Relaxed structures: TiCoAl

One point defect at a time was put into TiCoAl: Al vacancy; Ti-on-Al antisite; Ti vacancy. The perfect cell has 36 atoms. Its lattice was held, and the atoms relaxed.

TiCoAl (Cmcm), relaxed in PBEsol:
{"group": "Cmcm", "cell": {"a": 3.86, "b": 10.366, "c": 3.99}, "sites": [["Al", "4c", 0, 0.3995, 0.25], ["Co", "4c", 0, 0.2431, 0.75], ["Ti", "4c", 0, 0.1015, 0.25]]}

TiCoAl (Cmcm), relaxed in r2SCAN+rVV10:
{"group": "Cmcm", "cell": {"a": 3.869, "b": 10.363, "c": 4.001}, "sites": [["Al", "4c", 0, 0.3998, 0.25], ["Co", "4c", 0, 0.243, 0.75], ["Ti", "4c", 0, 0.1013, 0.25]]}

A neutral Al vacancy in TiCoAl (Cmcm), 36-atom cell, relaxed in r2SCAN:
{"group": "Imm2", "cell": {"a": 8.02, "b": 11.641, "c": 10.38}, "sites": [["Al", "2b", 0, 0.5, 0.7729], ["Al", "4c", 0.2473, 0.5, 0.9831], ["Al", "4d", 0, 0.1703, 0.7757], ["Al", "4d", 0, 0.3288, 0.275], ["Al", "8e", 0.2479, 0.3323, 0.4724], ["Co", "2a", 0, 0, 0.6363], ["Co", "2b", 0, 0.5, 0.1337], ["Co", "4c", 0.2477, 0.5, 0.6148], ["Co", "4d", 0, 0.1621, 0.1254], ["Co", "4d", 0, 0.3332, 0.634], ["Co", "8e", 0.2488, 0.331, 0.1203], ["Ti", "2a", 0, 0, 0.9715], ["Ti", "2b", 0, 0.5, 0.4745], ["Ti", "4c", 0.2482, 0.5, 0.2743], ["Ti", "4d", 0, 0.1639, 0.4831], ["Ti", "4d", 0, 0.3328, 0.9783], ["Ti", "8e", 0.2393, 0.1556, 0.2697]]}

A neutral Al vacancy in TiCoAl (Cmcm), 36-atom cell, relaxed in PBEsol:
{"group": "Imm2", "cell": {"a": 7.979, "b": 11.581, "c": 10.366}, "sites": [["Al", "2b", 0, 0.5, 0.7734], ["Al", "4c", 0.2477, 0.5, 0.9827], ["Al", "4d", 0, 0.1702, 0.775], ["Al", "4d", 0, 0.3289, 0.2745], ["Al", "8e", 0.2482, 0.3328, 0.4727], ["Co", "2a", 0, 0, 0.6354], ["Co", "2b", 0, 0.5, 0.1336], ["Co", "4c", 0.2485, 0.5, 0.6161], ["Co", "4d", 0, 0.1605, 0.127], ["Co", "4d", 0, 0.3333, 0.6337], ["Co", "8e", 0.249, 0.3307, 0.12], ["Ti", "2a", 0, 0, 0.9704], ["Ti", "2b", 0, 0.5, 0.4747], ["Ti", "4c", 0.2486, 0.5, 0.2737], ["Ti", "4d", 0, 0.1647, 0.482], ["Ti", "4d", 0, 0.3323, 0.979], ["Ti", "8e", 0.2397, 0.156, 0.2701]]}

A neutral Al vacancy in TiCoAl (Cmcm), 36-atom cell, relaxed in r2SCAN+rVV10:
{"group": "Imm2", "cell": {"a": 8.002, "b": 11.606, "c": 10.363}, "sites": [["Al", "2a", 0, 0, 0.977], ["Al", "4c", 0.2474, 0, 0.7671], ["Al", "4d", 0, 0.1713, 0.4747], ["Al", "4d", 0, 0.3294, 0.974], ["Al", "8e", 0.2477, 0.1679, 0.2779], ["Co", "2a", 0, 0, 0.6164], ["Co", "2b", 0, 0.5, 0.1133], ["Co", "4c", 0.248, 0, 0.1353], ["Co", "4d", 0, 0.1668, 0.1161], ["Co", "4d", 0, 0.338, 0.6248], ["Co", "8e", 0.2487, 0.169, 0.6294], ["Ti", "2a", 0, 0, 0.2756], ["Ti", "2b", 0, 0.5, 0.7788], ["Ti", "4c", 0.248, 0, 0.4756], ["Ti", "4d", 0, 0.1671, 0.7719], ["Ti", "4d", 0, 0.3366, 0.267], ["Ti", "8e", 0.2387, 0.3448, 0.4802]]}

A neutral Ti-on-Al antisite in TiCoAl (Cmcm), 36-atom cell, relaxed in r2SCAN:
{"group": "Imm2", "cell": {"a": 8.02, "b": 11.641, "c": 10.38}, "sites": [["Al", "2b", 0, 0.5, 0.7761], ["Al", "4c", 0.249, 0, 0.4716], ["Al", "4d", 0, 0.1629, 0.7702], ["Al", "4d", 0, 0.3361, 0.2714], ["Al", "8e", 0.248, 0.1632, 0.978], ["Co", "2a", 0, 0, 0.6187], ["Co", "2b", 0, 0.5, 0.1259], ["Co", "4c", 0.2441, 0, 0.1269], ["Co", "4d", 0, 0.1637, 0.138], ["Co", "4d", 0, 0.3337, 0.6324], ["Co", "8e", 0.2499, 0.3333, 0.1151], ["Ti", "2a", 0, 0, 0.2883], ["Ti", "2a", 0, 0, 0.9744], ["Ti", "2b", 0, 0.5, 0.479], ["Ti", "4c", 0.2493, 0, 0.7715], ["Ti", "4d", 0, 0.1724, 0.4713], ["Ti", "4d", 0, 0.3308, 0.9788], ["Ti", "8e", 0.2475, 0.3289, 0.7752]]}

A neutral Ti-on-Al antisite in TiCoAl (Cmcm), 36-atom cell, relaxed in PBEsol:
{"group": "Imm2", "cell": {"a": 7.979, "b": 11.581, "c": 10.366}, "sites": [["Al", "2b", 0, 0.5, 0.776], ["Al", "4c", 0.249, 0, 0.4713], ["Al", "4d", 0, 0.1626, 0.7701], ["Al", "4d", 0, 0.3363, 0.2713], ["Al", "8e", 0.2481, 0.1631, 0.9783], ["Co", "2a", 0, 0, 0.6183], ["Co", "2b", 0, 0.5, 0.1254], ["Co", "4c", 0.2439, 0, 0.128], ["Co", "4d", 0, 0.1631, 0.139], ["Co", "4d", 0, 0.3336, 0.6318], ["Co", "8e", 0.2499, 0.1665, 0.6151], ["Ti", "2a", 0, 0, 0.2871], ["Ti", "2a", 0, 0, 0.9749], ["Ti", "2b", 0, 0.5, 0.4791], ["Ti", "4c", 0.2494, 0, 0.7713], ["Ti", "4d", 0, 0.1724, 0.4708], ["Ti", "4d", 0, 0.3306, 0.9786], ["Ti", "8e", 0.2471, 0.3284, 0.7752]]}

A neutral Ti-on-Al antisite in TiCoAl (Cmcm), 36-atom cell, relaxed in r2SCAN+rVV10:
{"group": "Imm2", "cell": {"a": 8.002, "b": 11.606, "c": 10.363}, "sites": [["Al", "2a", 0, 0, 0.9736], ["Al", "4c", 0.2491, 0.5, 0.2785], ["Al", "4d", 0, 0.1639, 0.4784], ["Al", "4d", 0, 0.3371, 0.9796], ["Al", "8e", 0.248, 0.3368, 0.7722], ["Co", "2a", 0, 0, 0.6242], ["Co", "2b", 0, 0.5, 0.1314], ["Co", "4c", 0.2442, 0.5, 0.6229], ["Co", "4d", 0, 0.1663, 0.1178], ["Co", "4d", 0, 0.3363, 0.612], ["Co", "8e", 0.25, 0.3333, 0.1348], ["Ti", "2a", 0, 0, 0.2711], ["Ti", "2b", 0, 0.5, 0.4615], ["Ti", "2b", 0, 0.5, 0.7757], ["Ti", "4c", 0.2492, 0.5, 0.9785], ["Ti", "4d", 0, 0.1692, 0.7713], ["Ti", "4d", 0, 0.3277, 0.2789], ["Ti", "8e", 0.2475, 0.171, 0.9746]]}

A neutral Ti vacancy in TiCoAl (Cmcm), 36-atom cell, relaxed in r2SCAN:
{"group": "Imm2", "cell": {"a": 8.02, "b": 11.641, "c": 10.38}, "sites": [["Al", "2a", 0, 0, 0.269], ["Al", "2b", 0, 0.5, 0.7702], ["Al", "4c", 0.2495, 0, 0.4757], ["Al", "4d", 0, 0.1686, 0.7743], ["Al", "4d", 0, 0.3332, 0.2742], ["Al", "8e", 0.2433, 0.1638, 0.9783], ["Co", "2a", 0, 0, 0.6336], ["Co", "2b", 0, 0.5, 0.1361], ["Co", "4c", 0.2477, 0.5, 0.6193], ["Co", "4d", 0, 0.1703, 0.1325], ["Co", "4d", 0, 0.3324, 0.6284], ["Co", "8e", 0.249, 0.1656, 0.619], ["Ti", "2b", 0, 0.5, 0.4759], ["Ti", "4c", 0.2477, 0, 0.7723], ["Ti", "4d", 0, 0.1668, 0.4773], ["Ti", "4d", 0, 0.3328, 0.9757], ["Ti", "8e", 0.2493, 0.3332, 0.7726]]}

A neutral Ti vacancy in TiCoAl (Cmcm), 36-atom cell, relaxed in PBEsol:
{"group": "Imm2", "cell": {"a": 7.979, "b": 11.581, "c": 10.366}, "sites": [["Al", "2a", 0, 0, 0.2714], ["Al", "2b", 0, 0.5, 0.7706], ["Al", "4c", 0.2491, 0, 0.4753], ["Al", "4d", 0, 0.1679, 0.7742], ["Al", "4d", 0, 0.3336, 0.2739], ["Al", "8e", 0.2418, 0.1625, 0.9782], ["Co", "2a", 0, 0, 0.6321], ["Co", "2b", 0, 0.5, 0.1346], ["Co", "4c", 0.2483, 0.5, 0.6207], ["Co", "4d", 0, 0.1694, 0.1334], ["Co", "4d", 0, 0.3325, 0.6283], ["Co", "8e", 0.2491, 0.166, 0.6185], ["Ti", "2b", 0, 0.5, 0.4765], ["Ti", "4c", 0.248, 0, 0.7711], ["Ti", "4d", 0, 0.1683, 0.4771], ["Ti", "4d", 0, 0.3326, 0.9757], ["Ti", "8e", 0.2492, 0.3327, 0.773]]}

A neutral Ti vacancy in TiCoAl (Cmcm), 36-atom cell, relaxed in r2SCAN+rVV10:
{"group": "Imm2", "cell": {"a": 8.002, "b": 11.606, "c": 10.363}, "sites": [["Al", "2a", 0, 0, 0.9798], ["Al", "2b", 0, 0.5, 0.4806], ["Al", "4c", 0.2494, 0.5, 0.2745], ["Al", "4d", 0, 0.1669, 0.4756], ["Al", "4d", 0, 0.3315, 0.9752], ["Al", "8e", 0.2431, 0.3363, 0.772], ["Co", "2a", 0, 0, 0.6141], ["Co", "2b", 0, 0.5, 0.1165], ["Co", "4c", 0.2482, 0, 0.1309], ["Co", "4d", 0, 0.1676, 0.1217], ["Co", "4d", 0, 0.3299, 0.6181], ["Co", "8e", 0.249, 0.3344, 0.1308], ["Ti", "2a", 0, 0, 0.274], ["Ti", "4c", 0.2477, 0.5, 0.9775], ["Ti", "4d", 0, 0.167, 0.7745], ["Ti", "4d", 0, 0.3333, 0.2727], ["Ti", "8e", 0.2495, 0.1667, 0.9773]]}
